Relaxed structures: C2H9N4O4P

In C2H9N4O4P, every P atom was replaced by As, Sb or Bi. Each began in the structure of C2H9N4O4P, and the atoms and the lattice relaxed within its symmetry.

C2H9N4O4P (Cc), relaxed in HSE06+D3 (VASP):
{"group": "Cc", "cell": {"a": 6.57, "b": 6.714, "c": 16.299, "beta": 96.04}, "sites": [["C", "4a", 0.1432, 0.0184, 0.2971], ["C", "4a", 0.404, 0.0617, 0.7076], ["H", "4a", 0.0808, 0.3407, 0.1241], ["H", "4a", 0.0865, 0.091, 0.6806], ["H", "4a", 0.205, 0.4515, 0.4798], ["H", "4a", 0.225, 0.1351, 0.41], ["H", "4a", 0.2774, 0.1085, 0.0119], ["H", "4a", 0.3176, 0.2033, 0.5966], ["H", "4a", 0.3371, 0.483, 0.2584], ["H", "4a", 0.3938, 0.4468, 0.8593], ["H", "4a", 0.4257, 0.0762, 0.3484], ["N", "4a", 0.2026, 0.0452, 0.7244], ["N", "4a", 0.2767, 0.074, 0.359], ["N", "4a", 0.4329, 0.1488, 0.6365], ["N", "4a", 0.4458, 0.4787, 0.8043], ["O", "4a", 0.0472, 0.5, 0.2564], ["O", "4a", 0.1039, 0.2557, 0.5014], ["O", "4a", 0.2806, 0.4299, 0.9591], ["O", "4a", 0.3755, 0.3564, 0.1109], ["P", "4a", 0.3914, 0.2829, 0.0253]]}

C2H9N4O4P (Cc), relaxed in r2SCAN+D3(BJ) (our DFT code):
{"group": "Cc", "cell": {"a": 6.63, "b": 6.656, "c": 16.117, "beta": 96.75}, "sites": [["C", "4a", 0.1465, 0.0211, 0.297], ["C", "4a", 0.4075, 0.0601, 0.7083], ["H", "4a", 0.0809, 0.3384, 0.124], ["H", "4a", 0.0912, 0.0911, 0.6797], ["H", "4a", 0.1976, 0.4573, 0.4785], ["H", "4a", 0.2242, 0.1394, 0.4117], ["H", "4a", 0.273, 0.1023, 0.0136], ["H", "4a", 0.3185, 0.2072, 0.5967], ["H", "4a", 0.3448, 0.4823, 0.2548], ["H", "4a", 0.3953, 0.444, 0.8573], ["H", "4a", 0.4264, 0.0823, 0.3515], ["N", "4a", 0.2067, 0.0435, 0.7241], ["N", "4a", 0.2781, 0.0774, 0.3609], ["N", "4a", 0.4344, 0.1502, 0.6364], ["N", "4a", 0.4497, 0.4763, 0.8025], ["O", "4a", 0.0495, 0.4965, 0.7578], ["O", "4a", 0.0974, 0.2594, 0.5019], ["O", "4a", 0.273, 0.4247, 0.957], ["O", "4a", 0.3718, 0.3581, 0.112], ["P", "4a", 0.3861, 0.2793, 0.0256]]}

C2H9N4O4P (Cc), relaxed in r2SCAN+rVV10 (our DFT code):
{"group": "Cc", "cell": {"a": 6.645, "b": 6.61, "c": 16.084, "beta": 96.89}, "sites": [["C", "4a", 0.1468, 0.0223, 0.297], ["C", "4a", 0.4083, 0.0573, 0.7084], ["H", "4a", 0.0821, 0.3407, 0.1243], ["H", "4a", 0.0924, 0.0889, 0.679], ["H", "4a", 0.1958, 0.4553, 0.4782], ["H", "4a", 0.2231, 0.1392, 0.4124], ["H", "4a", 0.2723, 0.1021, 0.014], ["H", "4a", 0.3201, 0.2072, 0.5969], ["H", "4a", 0.3464, 0.4832, 0.2535], ["H", "4a", 0.3947, 0.4442, 0.8566], ["H", "4a", 0.4258, 0.0839, 0.3523], ["N", "4a", 0.2076, 0.041, 0.7238], ["N", "4a", 0.2776, 0.0777, 0.3615], ["N", "4a", 0.4357, 0.1481, 0.6365], ["N", "4a", 0.45, 0.4753, 0.8018], ["O", "4a", 0.0497, 0.4926, 0.7583], ["O", "4a", 0.0962, 0.2581, 0.5023], ["O", "4a", 0.2721, 0.4264, 0.9565], ["O", "4a", 0.3708, 0.3613, 0.1122], ["P", "4a", 0.3851, 0.2808, 0.0258]]}

C2H9N4O4As (Cc), relaxed in rVV10 (our DFT code):
{"group": "Cc", "cell": {"a": 6.647, "b": 6.714, "c": 16.695, "beta": 96.32}, "sites": [["As", "4a", 0.389, 0.2617, 0.0249], ["C", "4a", 0.1431, 0.0166, 0.2973], ["C", "4a", 0.4052, 0.063, 0.7098], ["H", "4a", 0.0847, 0.3399, 0.1284], ["H", "4a", 0.087, 0.0954, 0.6827], ["H", "4a", 0.2056, 0.4585, 0.472], ["H", "4a", 0.2233, 0.1396, 0.4081], ["H", "4a", 0.2865, 0.0603, 0.0109], ["H", "4a", 0.322, 0.2095, 0.6], ["H", "4a", 0.3374, 0.4809, 0.2581], ["H", "4a", 0.391, 0.4429, 0.8571], ["H", "4a", 0.425, 0.0806, 0.3487], ["N", "4a", 0.2031, 0.0491, 0.726], ["N", "4a", 0.2762, 0.0725, 0.359], ["N", "4a", 0.4354, 0.1493, 0.6394], ["N", "4a", 0.4455, 0.4796, 0.8038], ["O", "4a", 0.0475, 0.4989, 0.7581], ["O", "4a", 0.1336, 0.2466, 0.5015], ["O", "4a", 0.2475, 0.4088, 0.9486], ["O", "4a", 0.3641, 0.3569, 0.1168]]}

C2H9N4O4As (Cc), relaxed in r2SCAN+D3(BJ) (our DFT code):
{"group": "Cc", "cell": {"a": 6.631, "b": 6.698, "c": 16.408, "beta": 96.51}, "sites": [["As", "4a", 0.3869, 0.2615, 0.0253], ["C", "4a", 0.144, 0.0182, 0.2968], ["C", "4a", 0.4064, 0.0631, 0.7102], ["H", "4a", 0.0847, 0.3384, 0.1287], ["H", "4a", 0.0899, 0.0964, 0.6818], ["H", "4a", 0.2034, 0.4607, 0.4736], ["H", "4a", 0.2208, 0.1437, 0.4082], ["H", "4a", 0.2798, 0.0654, 0.0121], ["H", "4a", 0.3234, 0.2115, 0.6002], ["H", "4a", 0.3429, 0.4792, 0.2554], ["H", "4a", 0.3909, 0.4414, 0.8552], ["H", "4a", 0.423, 0.0831, 0.3495], ["N", "4a", 0.2052, 0.049, 0.7256], ["N", "4a", 0.2749, 0.0759, 0.3593], ["N", "4a", 0.4364, 0.1499, 0.6393], ["N", "4a", 0.4471, 0.4783, 0.8021], ["O", "4a", 0.0471, 0.4992, 0.759], ["O", "4a", 0.1259, 0.2553, 0.5015], ["O", "4a", 0.2529, 0.4104, 0.95], ["O", "4a", 0.3672, 0.3558, 0.1174]]}

C2H9N4O4As (Cc), relaxed in r2SCAN+rVV10 (our DFT code):
{"group": "Cc", "cell": {"a": 6.638, "b": 6.659, "c": 16.349, "beta": 96.77}, "sites": [["As", "4a", 0.3844, 0.2597, 0.0251], ["C", "4a", 0.1454, 0.018, 0.297], ["C", "4a", 0.4074, 0.0635, 0.7103], ["H", "4a", 0.0854, 0.3369, 0.1287], ["H", "4a", 0.0908, 0.0977, 0.6816], ["H", "4a", 0.1997, 0.462, 0.4729], ["H", "4a", 0.2216, 0.1454, 0.4086], ["H", "4a", 0.2767, 0.0624, 0.0125], ["H", "4a", 0.3239, 0.2151, 0.6004], ["H", "4a", 0.3447, 0.4774, 0.255], ["H", "4a", 0.3921, 0.442, 0.8553], ["H", "4a", 0.4246, 0.0849, 0.3502], ["N", "4a", 0.2064, 0.0496, 0.7256], ["N", "4a", 0.2764, 0.0769, 0.3598], ["N", "4a", 0.4371, 0.1512, 0.6392], ["N", "4a", 0.4486, 0.4795, 0.8021], ["O", "4a", 0.0482, 0.4986, 0.7593], ["O", "4a", 0.1231, 0.2571, 0.5013], ["O", "4a", 0.2501, 0.4086, 0.9491], ["O", "4a", 0.3661, 0.3564, 0.1174]]}

C2H9N4O4Sb (Cc), relaxed in rVV10 (our DFT code):
{"group": "Cc", "cell": {"a": 6.625, "b": 6.945, "c": 16.882, "beta": 97.6}, "sites": [["C", "4a", 0.1456, 0.0221, 0.7959], ["C", "4a", 0.4012, 0.1022, 0.7091], ["H", "4a", 0.0797, 0.1336, 0.6821], ["H", "4a", 0.0832, 0.302, 0.1344], ["H", "4a", 0.2211, 0.4453, 0.4582], ["H", "4a", 0.2314, 0.1075, 0.404], ["H", "4a", 0.2418, 0.1906, 0.541], ["H", "4a", 0.341, 0.4394, 0.2557], ["H", "4a", 0.3756, 0.3498, 0.6361], ["H", "4a", 0.3905, 0.4719, 0.8529], ["H", "4a", 0.4309, 0.0546, 0.3462], ["N", "4a", 0.2019, 0.0979, 0.7268], ["N", "4a", 0.2821, 0.0406, 0.3556], ["N", "4a", 0.4316, 0.2091, 0.6428], ["N", "4a", 0.4474, 0.4827, 0.3017], ["O", "4a", 0.0409, 0.4909, 0.248], ["O", "4a", 0.1484, 0.2217, 0.4921], ["O", "4a", 0.2403, 0.4257, 0.934], ["O", "4a", 0.3641, 0.3866, 0.1155], ["Sb", "4a", 0.354, 0.2342, 0.0194]]}

C2H9N4O4Sb (Cc), relaxed in r2SCAN+D3(BJ) (our DFT code):
{"group": "Cc", "cell": {"a": 6.589, "b": 6.97, "c": 16.62, "beta": 97.42}, "sites": [["C", "4a", 0.1458, 0.0178, 0.7953], ["C", "4a", 0.4023, 0.0996, 0.7091], ["H", "4a", 0.0805, 0.129, 0.6809], ["H", "4a", 0.0853, 0.2999, 0.1357], ["H", "4a", 0.221, 0.4527, 0.46], ["H", "4a", 0.2287, 0.1128, 0.4034], ["H", "4a", 0.2346, 0.191, 0.5396], ["H", "4a", 0.3442, 0.441, 0.2545], ["H", "4a", 0.3753, 0.3459, 0.6368], ["H", "4a", 0.3906, 0.4676, 0.852], ["H", "4a", 0.4288, 0.0602, 0.3455], ["N", "4a", 0.2029, 0.0943, 0.7263], ["N", "4a", 0.2807, 0.0465, 0.3552], ["N", "4a", 0.434, 0.2086, 0.6436], ["N", "4a", 0.448, 0.486, 0.3009], ["O", "4a", 0.0405, 0.4939, 0.2476], ["O", "4a", 0.1415, 0.2313, 0.4923], ["O", "4a", 0.2431, 0.4206, 0.9362], ["O", "4a", 0.3717, 0.3885, 0.1154], ["Sb", "4a", 0.353, 0.2335, 0.021]]}

C2H9N4O4Sb (Cc), relaxed in r2SCAN+rVV10 (our DFT code):
{"group": "Cc", "cell": {"a": 6.581, "b": 6.949, "c": 16.479, "beta": 97.51}, "sites": [["C", "4a", 0.147, 0.0154, 0.7955], ["C", "4a", 0.4027, 0.1038, 0.7093], ["H", "4a", 0.0804, 0.1356, 0.6816], ["H", "4a", 0.0856, 0.291, 0.1361], ["H", "4a", 0.2184, 0.4666, 0.4592], ["H", "4a", 0.2297, 0.1252, 0.4024], ["H", "4a", 0.2338, 0.2023, 0.5388], ["H", "4a", 0.3446, 0.4384, 0.2557], ["H", "4a", 0.3737, 0.3534, 0.6378], ["H", "4a", 0.3918, 0.4604, 0.8524], ["H", "4a", 0.4304, 0.0689, 0.3446], ["N", "4a", 0.2035, 0.0973, 0.7268], ["N", "4a", 0.2822, 0.0553, 0.3546], ["N", "4a", 0.4339, 0.2161, 0.644], ["N", "4a", 0.4491, 0.4872, 0.3018], ["O", "4a", 0.0417, 0.4915, 0.2472], ["O", "4a", 0.1401, 0.2447, 0.4914], ["O", "4a", 0.2404, 0.4061, 0.9352], ["O", "4a", 0.3715, 0.3783, 0.1157], ["Sb", "4a", 0.3521, 0.2201, 0.0213]]}

C2H9N4O4Bi (Cc), relaxed in rVV10 (our DFT code):
{"group": "Cc", "cell": {"a": 6.627, "b": 6.765, "c": 17.347, "beta": 97.71}, "sites": [["Bi", "4a", 0.3593, 0.2367, 0.018], ["C", "4a", 0.142, 0.0249, 0.7948], ["C", "4a", 0.3976, 0.0956, 0.7093], ["H", "4a", 0.0747, 0.1262, 0.6821], ["H", "4a", 0.0824, 0.3127, 0.1364], ["H", "4a", 0.2288, 0.4192, 0.4553], ["H", "4a", 0.2333, 0.0918, 0.4032], ["H", "4a", 0.2605, 0.1806, 0.5455], ["H", "4a", 0.3376, 0.4441, 0.2543], ["H", "4a", 0.3752, 0.3466, 0.6367], ["H", "4a", 0.3864, 0.4811, 0.8512], ["H", "4a", 0.4292, 0.0418, 0.3457], ["N", "4a", 0.1976, 0.0923, 0.726], ["N", "4a", 0.2804, 0.0268, 0.3548], ["N", "4a", 0.4293, 0.2001, 0.6436], ["N", "4a", 0.4438, 0.4829, 0.3001], ["O", "4a", 0.0372, 0.4958, 0.2491], ["O", "4a", 0.1699, 0.1836, 0.4953], ["O", "4a", 0.2348, 0.4482, 0.931], ["O", "4a", 0.3528, 0.3934, 0.1188]]}

C2H9N4O4Bi (Cc), relaxed in r2SCAN+D3(BJ) (our DFT code):
{"group": "Cc", "cell": {"a": 6.589, "b": 6.82, "c": 16.928, "beta": 97.48}, "sites": [["Bi", "4a", 0.3556, 0.2256, 0.0211], ["C", "4a", 0.1432, 0.0151, 0.7948], ["C", "4a", 0.3994, 0.092, 0.7096], ["H", "4a", 0.0759, 0.1205, 0.6809], ["H", "4a", 0.0853, 0.3119, 0.1376], ["H", "4a", 0.2239, 0.4431, 0.4561], ["H", "4a", 0.2295, 0.1088, 0.4031], ["H", "4a", 0.2517, 0.1962, 0.5428], ["H", "4a", 0.342, 0.4484, 0.2535], ["H", "4a", 0.3784, 0.3427, 0.6378], ["H", "4a", 0.3867, 0.4665, 0.8506], ["H", "4a", 0.4274, 0.0568, 0.3456], ["N", "4a", 0.1996, 0.0871, 0.7258], ["N", "4a", 0.2793, 0.0419, 0.355], ["N", "4a", 0.4327, 0.1993, 0.6441], ["N", "4a", 0.4453, 0.4916, 0.2998], ["O", "4a", 0.0377, 0.4997, 0.7488], ["O", "4a", 0.1592, 0.2125, 0.4934], ["O", "4a", 0.2352, 0.4262, 0.9325], ["O", "4a", 0.3646, 0.3961, 0.1186]]}

C2H9N4O4Bi (Cc), relaxed in r2SCAN+rVV10 (our DFT code):
{"group": "Cc", "cell": {"a": 6.583, "b": 6.78, "c": 16.853, "beta": 97.56}, "sites": [["Bi", "4a", 0.3545, 0.2163, 0.0213], ["C", "4a", 0.1442, 0.0132, 0.795], ["C", "4a", 0.3999, 0.0942, 0.7096], ["H", "4a", 0.0761, 0.1243, 0.6813], ["H", "4a", 0.0858, 0.3071, 0.1377], ["H", "4a", 0.2212, 0.4519, 0.4554], ["H", "4a", 0.2304, 0.1166, 0.4028], ["H", "4a", 0.251, 0.205, 0.5425], ["H", "4a", 0.3423, 0.4474, 0.254], ["H", "4a", 0.3778, 0.3478, 0.6382], ["H", "4a", 0.3876, 0.4614, 0.8508], ["H", "4a", 0.429, 0.0625, 0.3454], ["N", "4a", 0.2002, 0.0884, 0.7261], ["N", "4a", 0.2807, 0.0474, 0.3549], ["N", "4a", 0.4327, 0.2036, 0.6441], ["N", "4a", 0.4461, 0.4931, 0.3002], ["O", "4a", 0.0388, 0.4994, 0.2486], ["O", "4a", 0.1577, 0.2208, 0.4929], ["O", "4a", 0.2329, 0.4164, 0.9317], ["O", "4a", 0.3638, 0.3903, 0.1187]]}

C2H9N4O4As (Cc), held on the lattice of C2H9N4O4P, relaxed in HSE06+D3 (VASP):
{"group": "Cc", "cell": {"a": 6.573, "b": 6.713, "c": 16.333, "beta": 95.95}, "sites": [["As", "4a", 0.3892, 0.2502, 0.0246], ["C", "4a", 0.1418, 0.0136, 0.2971], ["C", "4a", 0.4043, 0.0739, 0.7099], ["H", "4a", 0.0865, 0.3265, 0.129], ["H", "4a", 0.0866, 0.1085, 0.6831], ["H", "4a", 0.2069, 0.4689, 0.4737], ["H", "4a", 0.2217, 0.1503, 0.4062], ["H", "4a", 0.2825, 0.0544, 0.0111], ["H", "4a", 0.3243, 0.2236, 0.6001], ["H", "4a", 0.3373, 0.472, 0.2588], ["H", "4a", 0.3895, 0.4412, 0.8573], ["H", "4a", 0.4231, 0.0824, 0.3465], ["N", "4a", 0.2027, 0.0594, 0.7263], ["N", "4a", 0.2742, 0.0785, 0.3576], ["N", "4a", 0.4365, 0.1617, 0.6394], ["N", "4a", 0.4445, 0.484, 0.8041], ["O", "4a", 0.0461, 0.4909, 0.2584], ["O", "4a", 0.1311, 0.2658, 0.5002], ["O", "4a", 0.2556, 0.4007, 0.9504], ["O", "4a", 0.3684, 0.3422, 0.1177]]}

C2H9N4O4As (Cc), held on the lattice of C2H9N4O4P, relaxed in rVV10 (our DFT code):
{"group": "Cc", "cell": {"a": 6.639, "b": 6.706, "c": 16.351, "beta": 96.43}, "sites": [["As", "4a", 0.3867, 0.2382, 0.0246], ["C", "4a", 0.1443, 0.0159, 0.2976], ["C", "4a", 0.4065, 0.0765, 0.7103], ["H", "4a", 0.0863, 0.318, 0.129], ["H", "4a", 0.0882, 0.1136, 0.6837], ["H", "4a", 0.2017, 0.4823, 0.4707], ["H", "4a", 0.223, 0.1594, 0.4065], ["H", "4a", 0.2835, 0.0367, 0.0117], ["H", "4a", 0.323, 0.2337, 0.6007], ["H", "4a", 0.3391, 0.4715, 0.2587], ["H", "4a", 0.3913, 0.4344, 0.8572], ["H", "4a", 0.4259, 0.092, 0.3477], ["N", "4a", 0.2046, 0.0614, 0.7267], ["N", "4a", 0.2771, 0.0847, 0.3584], ["N", "4a", 0.4366, 0.1698, 0.6398], ["N", "4a", 0.4468, 0.4824, 0.8044], ["O", "4a", 0.0492, 0.4925, 0.2584], ["O", "4a", 0.131, 0.2708, 0.5003], ["O", "4a", 0.2435, 0.3846, 0.9467], ["O", "4a", 0.3642, 0.3361, 0.1182]]}

C2H9N4O4As (Cc), held on the lattice of C2H9N4O4P, relaxed in r2SCAN+D3(BJ) (our DFT code):
{"group": "Cc", "cell": {"a": 6.636, "b": 6.652, "c": 16.139, "beta": 96.66}, "sites": [["As", "4a", 0.3839, 0.2452, 0.0249], ["C", "4a", 0.1456, 0.0162, 0.2972], ["C", "4a", 0.408, 0.073, 0.7106], ["H", "4a", 0.0863, 0.3226, 0.1291], ["H", "4a", 0.0918, 0.1103, 0.6824], ["H", "4a", 0.1982, 0.477, 0.472], ["H", "4a", 0.2205, 0.1571, 0.4074], ["H", "4a", 0.2764, 0.0479, 0.0131], ["H", "4a", 0.3253, 0.2308, 0.6009], ["H", "4a", 0.3456, 0.4697, 0.2557], ["H", "4a", 0.3918, 0.438, 0.8555], ["H", "4a", 0.4237, 0.0914, 0.3492], ["N", "4a", 0.2071, 0.0587, 0.7261], ["N", "4a", 0.2758, 0.0838, 0.3592], ["N", "4a", 0.438, 0.1647, 0.6395], ["N", "4a", 0.449, 0.4831, 0.8027], ["O", "4a", 0.0486, 0.4949, 0.2595], ["O", "4a", 0.1222, 0.2719, 0.5004], ["O", "4a", 0.2483, 0.3931, 0.948], ["O", "4a", 0.3666, 0.3432, 0.1181]]}

C2H9N4O4As (Cc), held on the lattice of C2H9N4O4P, relaxed in r2SCAN+rVV10 (our DFT code):
{"group": "Cc", "cell": {"a": 6.638, "b": 6.618, "c": 16.074, "beta": 97.04}, "sites": [["As", "4a", 0.3808, 0.2438, 0.0247], ["C", "4a", 0.1475, 0.0185, 0.2973], ["C", "4a", 0.409, 0.0711, 0.7106], ["H", "4a", 0.0867, 0.3229, 0.129], ["H", "4a", 0.0923, 0.1094, 0.6821], ["H", "4a", 0.1941, 0.4778, 0.4712], ["H", "4a", 0.2228, 0.1604, 0.4079], ["H", "4a", 0.272, 0.0457, 0.0134], ["H", "4a", 0.3251, 0.2329, 0.6011], ["H", "4a", 0.3473, 0.4713, 0.2552], ["H", "4a", 0.3937, 0.4357, 0.8556], ["H", "4a", 0.4263, 0.0951, 0.35], ["N", "4a", 0.2082, 0.0569, 0.726], ["N", "4a", 0.2784, 0.0866, 0.3598], ["N", "4a", 0.4382, 0.1643, 0.6393], ["N", "4a", 0.4509, 0.481, 0.8027], ["O", "4a", 0.05, 0.4984, 0.2595], ["O", "4a", 0.119, 0.2737, 0.5004], ["O", "4a", 0.2453, 0.392, 0.947], ["O", "4a", 0.3652, 0.3442, 0.1182]]}
